Relaxed structures: K4HgAs2

In K4HgAs2, a fraction x of the As atoms was replaced by P. Every composition used one cell of 7 atoms with 2 of these sites, and the atoms and the lattice relaxed.

K4HgAs2 (R-3m), relaxed in AM05 (SIESTA):
{"group": "R-3m", "cell": {"a": 5.736, "c": 27.88}, "sites": [["As", "6c", 0, 0, 0.09], ["Hg", "3a", 0, 0, 0], ["K", "6c", 0, 0, 0.208], ["K", "6c", 0, 0, 0.3894]]}

K4HgAsP (R3m), relaxed in r2SCAN (VASP):
{"group": "R3m", "cell": {"a": 5.704, "c": 27.536}, "sites": [["As", "3a", 0, 0, 0.089], ["Hg", "3a", 0, 0, 0.9984], ["K", "3a", 0, 0, 0.2085], ["K", "3a", 0, 0, 0.3883], ["K", "3a", 0, 0, 0.6101], ["K", "3a", 0, 0, 0.7942], ["P", "3a", 0, 0, 0.9115]]}

K4HgAsP (R3m), relaxed in AM05 (SIESTA):
{"group": "R3m", "cell": {"a": 5.687, "c": 27.46}, "sites": [["As", "3a", 0, 0, 0.9104], ["Hg", "3a", 0, 0, 0.0017], ["K", "3a", 0, 0, 0.2065], ["K", "3a", 0, 0, 0.3906], ["K", "3a", 0, 0, 0.6107], ["K", "3a", 0, 0, 0.7909], ["P", "3a", 0, 0, 0.0891]]}

K4HgP2 (R-3m), relaxed in AM05 (SIESTA):
{"group": "R-3m", "cell": {"a": 5.637, "c": 27.042}, "sites": [["Hg", "3a", 0, 0, 0], ["K", "6c", 0, 0, 0.2077], ["K", "6c", 0, 0, 0.3906], ["P", "6c", 0, 0, 0.0888]]}
